Relaxed structures: CaMg2PAs

In CaMg2PAs, every Ca atom was replaced by Sr or Ba. Each began in the structure of CaMg2PAs, and the atoms and the lattice relaxed within its symmetry.

SrMg2PAs (P3m1), relaxed in LDA (GPAW):
{"group": "P3m1", "cell": {"a": 4.294, "c": 7.181}, "sites": [["As", "1c", "2/3", "1/3", 0.7366], ["Mg", "1a", 0, 0, 0.6206], ["Mg", "1c", "2/3", "1/3", 0.3615], ["P", "1a", 0, 0, 0.2575], ["Sr", "1b", "1/3", "2/3", 0.9995]]}

BaMg2PAs (P3m1), relaxed in LDA (GPAW):
{"group": "P3m1", "cell": {"a": 4.364, "c": 7.522}, "sites": [["As", "1c", "2/3", "1/3", 0.724], ["Ba", "1b", "1/3", "2/3", 0.9995], ["Mg", "1a", 0, 0, 0.6153], ["Mg", "1c", "2/3", "1/3", 0.3675], ["P", "1a", 0, 0, 0.2694]]}

SrMg2PAs (P3m1), held on the lattice of CaMg2PAs, relaxed in LDA (GPAW):
{"group": "P3m1", "cell": {"a": 4.231, "c": 6.871}, "sites": [["As", "1c", "2/3", "1/3", 0.7408], ["Mg", "1a", 0, 0, 0.6229], ["Mg", "1c", "2/3", "1/3", 0.359], ["P", "1a", 0, 0, 0.2532], ["Sr", "1b", "1/3", "2/3", 0.9999]]}
